Relaxed structures: In2Si2O7

In In2Si2O7, every In atom was replaced by Sc or Ga. Each began in the structure of In2Si2O7, and the atoms and the lattice relaxed within its symmetry.

In2Si2O7 (C2/m), relaxed in TPSS (VASP):
{"group": "C2/m", "cell": {"a": 6.671, "b": 8.732, "c": 4.747, "beta": 102.48}, "sites": [["In", "4g", 0, 0.3081, 0], ["O", "2c", 0, 0, 0.5], ["O", "4i", 0.1094, 0.5, 0.284], ["O", "8j", 0.2352, 0.1556, 0.2184], ["Si", "4i", 0.221, 0, 0.4095]]}

Ga2Si2O7 (C2/m), relaxed in TPSS (VASP):
{"group": "C2/m", "cell": {"a": 6.218, "b": 8.191, "c": 4.694, "beta": 103.86}, "sites": [["Ga", "4g", 0, 0.3104, 0], ["O", "2c", 0, 0, 0.5], ["O", "4i", 0.0893, 0.5, 0.2726], ["O", "8j", 0.2328, 0.167, 0.2087], ["Si", "4i", 0.2301, 0, 0.4033]]}

Ga2Si2O7 (C2/m), held on the lattice of In2Si2O7, relaxed in PBEsol (VASP):
{"group": "C2/m", "cell": {"a": 6.634, "b": 8.659, "c": 4.731, "beta": 102.62}, "sites": [["Ga", "4g", 0, 0.3141, 0], ["O", "2c", 0, 0, 0.5], ["O", "4i", 0.1014, 0.5, 0.2755], ["O", "8j", 0.2284, 0.1601, 0.2038], ["Si", "4i", 0.2207, 0, 0.403]]}
